Relaxed structures: Ca5As3H

Biaxial strain was applied to Ca5As3H in the (0001) plane. Positive strain is tensile. The atoms and the rest of the lattice relaxed, so that the only stress is the imposed one.

Ca5As3H (P63/mcm), -2% biaxial strain in the (0001) plane, relaxed in PBEsol (VASP):
{"group": "P6_3/mcm", "cell": {"a": 8.224, "c": 6.626}, "sites": [["As", "6g", 0, 0.3937, 0.75], ["Ca", "4d", "1/3", "2/3", 0], ["Ca", "6g", 0, 0.246, 0.25], ["H", "2b", 0, 0, 0]]}

Ca5As3H (P63/mcm), -1% biaxial strain in the (0001) plane, relaxed in PBEsol (VASP):
{"group": "P6_3/mcm", "cell": {"a": 8.308, "c": 6.58}, "sites": [["As", "6g", 0, 0.3924, 0.75], ["Ca", "4d", "1/3", "2/3", 0], ["Ca", "6g", 0, 0.2465, 0.25], ["H", "2b", 0, 0, 0]]}

Ca5As3H (P63/mcm), +1% biaxial strain in the (0001) plane, relaxed in PBEsol (VASP):
{"group": "P6_3/mcm", "cell": {"a": 8.475, "c": 6.498}, "sites": [["As", "6g", 0, 0.39, 0.75], ["Ca", "4d", "1/3", "2/3", 0], ["Ca", "6g", 0, 0.2472, 0.25], ["H", "2b", 0, 0, 0]]}

Ca5As3H (P63/mcm), +2% biaxial strain in the (0001) plane, relaxed in PBEsol (VASP):
{"group": "P6_3/mcm", "cell": {"a": 8.559, "c": 6.462}, "sites": [["As", "6g", 0, 0.3888, 0.75], ["Ca", "4d", "1/3", "2/3", 0], ["Ca", "6g", 0, 0.2474, 0.25], ["H", "2b", 0, 0, 0]]}

Ca5As3H (P63/mcm), +2% biaxial strain in the (0001) plane, other dimensions held, relaxed in PBEsol (VASP):
{"group": "P6_3/mcm", "cell": {"a": 8.559, "c": 6.537}, "sites": [["As", "6g", 0, 0.3893, 0.75], ["Ca", "4d", "1/3", "2/3", 0], ["Ca", "6g", 0, 0.2475, 0.25], ["H", "2b", 0, 0, 0]]}
